Relaxed structures: Cu2HfSSe2

In Cu2HfSSe2, every Cu atom was replaced by Li, Ag or Au. Each began in the structure of Cu2HfSSe2, and the atoms and the lattice relaxed within its symmetry.

Cu2HfSSe2 (C2/m), relaxed in r2SCAN (VASP):
{"group": "C2/m", "cell": {"a": 18.773, "b": 3.818, "c": 6.791, "beta": 96.08}, "sites": [["Cu", "4i", 0.0407, 0, 0.1669], ["Cu", "4i", 0.2087, 0.5, 0.4401], ["Hf", "4i", 0.1448, 0.5, 0.0474], ["S", "4i", 0.0857, 0, 0.8588], ["Se", "4i", 0.0809, 0.5, 0.3623], ["Se", "4i", 0.2461, 0, 0.2146]]}

Cu2HfSSe2 (C2/m), relaxed in WC (GPAW):
{"group": "C2/m", "cell": {"a": 18.64, "b": 3.791, "c": 6.693, "beta": 95.78}, "sites": [["Cu", "4i", 0.041, 0, 0.1675], ["Cu", "4i", 0.2087, 0.5, 0.4382], ["Hf", "4i", 0.1437, 0.5, 0.0458], ["S", "4i", 0.085, 0, 0.851], ["Se", "4i", 0.0799, 0.5, 0.3693], ["Se", "4i", 0.2457, 0, 0.2124]]}

Cu2HfSSe2 (C2/m), relaxed in rSCAN (GPAW):
{"group": "C2/m", "cell": {"a": 18.788, "b": 3.822, "c": 6.792, "beta": 96.04}, "sites": [["Cu", "4i", 0.0407, 0, 0.1676], ["Cu", "4i", 0.2086, 0.5, 0.441], ["Hf", "4i", 0.1447, 0.5, 0.0475], ["S", "4i", 0.0857, 0, 0.8585], ["Se", "4i", 0.0809, 0.5, 0.3629], ["Se", "4i", 0.2459, 0, 0.2143]]}

Cu2HfSSe2 (C2/m), relaxed in OFR2 (VASP):
{"group": "C2/m", "cell": {"a": 18.623, "b": 3.787, "c": 6.708, "beta": 95.93}, "sites": [["Cu", "4i", 0.0411, 0, 0.1667], ["Cu", "4i", 0.2088, 0.5, 0.4392], ["Hf", "4i", 0.1442, 0.5, 0.0469], ["S", "4i", 0.0855, 0, 0.8529], ["Se", "4i", 0.0803, 0.5, 0.3671], ["Se", "4i", 0.246, 0, 0.2132]]}

Li2HfSSe2 (C2/m), unstable to distortion according to a learned potential, relaxed in PBEsol (VASP):
{"group": "C2/m", "cell": {"a": 20.766, "b": 3.668, "c": 6.423, "beta": 96.38}, "sites": [["Hf", "4i", 0.1603, 0.5, 0.9582], ["Li", "4i", 0.0202, 0, 0.3091], ["Li", "4i", 0.1668, 0.5, 0.4618], ["S", "4i", 0.1259, 0, 0.1884], ["Se", "4i", 0.0667, 0.5, 0.6766], ["Se", "4i", 0.2248, 0, 0.7557]]}

Li2HfSSe2 (C2/m), unstable to distortion according to a learned potential, relaxed in WC (GPAW):
{"group": "C2/m", "cell": {"a": 20.909, "b": 3.676, "c": 6.457, "beta": 96.98}, "sites": [["Hf", "4i", 0.1603, 0.5, 0.9552], ["Li", "4i", 0.0217, 0, 0.3145], ["Li", "4i", 0.1676, 0.5, 0.4592], ["S", "4i", 0.1259, 0, 0.1832], ["Se", "4i", 0.0673, 0.5, 0.6704], ["Se", "4i", 0.225, 0, 0.7561]]}

Ag2HfSSe2 (C2/m), relaxed in PBEsol (VASP):
{"group": "C2/m", "cell": {"a": 19.375, "b": 3.846, "c": 7.132, "beta": 90.25}, "sites": [["Ag", "4i", 0.0262, 0, 0.8218], ["Ag", "4i", 0.1993, 0.5, 0.5161], ["Hf", "4i", 0.147, 0.5, 0.9298], ["S", "4i", 0.1033, 0, 0.124], ["Se", "4i", 0.0756, 0.5, 0.626], ["Se", "4i", 0.2407, 0, 0.8062]]}

Ag2HfSSe2 (C2/m), relaxed in WC (GPAW):
{"group": "C2/m", "cell": {"a": 19.411, "b": 3.853, "c": 7.143, "beta": 90.3}, "sites": [["Ag", "4i", 0.0257, 0, 0.8211], ["Ag", "4i", 0.1992, 0.5, 0.5147], ["Hf", "4i", 0.147, 0.5, 0.9301], ["S", "4i", 0.1035, 0, 0.1252], ["Se", "4i", 0.0755, 0.5, 0.6257], ["Se", "4i", 0.2405, 0, 0.8066]]}

Ag2HfSSe2 (C2/m), relaxed in OFR2 (VASP):
{"group": "C2/m", "cell": {"a": 19.506, "b": 3.839, "c": 7.187, "beta": 90.76}, "sites": [["Ag", "4i", 0.0231, 0, 0.8199], ["Ag", "4i", 0.1983, 0.5, 0.5071], ["Hf", "4i", 0.1484, 0.5, 0.9301], ["S", "4i", 0.1048, 0, 0.1222], ["Se", "4i", 0.0769, 0.5, 0.6302], ["Se", "4i", 0.2399, 0, 0.8063]]}

Au2HfSSe2 (C2/m), unstable to distortion according to a learned potential, relaxed in PBEsol (VASP):
{"group": "C2/m", "cell": {"a": 18.986, "b": 3.882, "c": 7.24, "beta": 93.72}, "sites": [["Au", "4i", 0.0392, 0, 0.1666], ["Au", "4i", 0.1969, 0.5, 0.4958], ["Hf", "4i", 0.1475, 0.5, 0.0768], ["S", "4i", 0.102, 0, 0.8732], ["Se", "4i", 0.0723, 0.5, 0.3808], ["Se", "4i", 0.2453, 0, 0.1853]]}

Au2HfSSe2 (C2/m), unstable to distortion according to a learned potential, relaxed in WC (GPAW):
{"group": "C2/m", "cell": {"a": 19.038, "b": 3.891, "c": 7.268, "beta": 93.21}, "sites": [["Au", "4i", 0.0368, 0, 0.1695], ["Au", "4i", 0.1966, 0.5, 0.4979], ["Hf", "4i", 0.1471, 0.5, 0.0781], ["S", "4i", 0.1028, 0, 0.8739], ["Se", "4i", 0.0721, 0.5, 0.3821], ["Se", "4i", 0.2449, 0, 0.1844]]}

Au2HfSSe2 (C2/m), unstable to distortion according to a learned potential, relaxed in rSCAN (GPAW):
{"group": "C2/m", "cell": {"a": 19.057, "b": 3.905, "c": 7.608, "beta": 93.1}, "sites": [["Au", "4i", 0.0325, 0, 0.1672], ["Au", "4i", 0.1951, 0.5, 0.5228], ["Hf", "4i", 0.1481, 0.5, 0.0734], ["S", "4i", 0.1034, 0, 0.8807], ["Se", "4i", 0.0782, 0.5, 0.3629], ["Se", "4i", 0.2437, 0, 0.1818]]}

Au2HfSSe2 (C2/m), unstable to distortion according to a learned potential, relaxed in OFR2 (VASP):
{"group": "C2/m", "cell": {"a": 19.016, "b": 3.874, "c": 7.336, "beta": 93.35}, "sites": [["Au", "4i", 0.0382, 0, 0.1643], ["Au", "4i", 0.1963, 0.5, 0.5056], ["Hf", "4i", 0.1479, 0.5, 0.0764], ["S", "4i", 0.1032, 0, 0.8736], ["Se", "4i", 0.0741, 0.5, 0.3763], ["Se", "4i", 0.2447, 0, 0.1841]]}
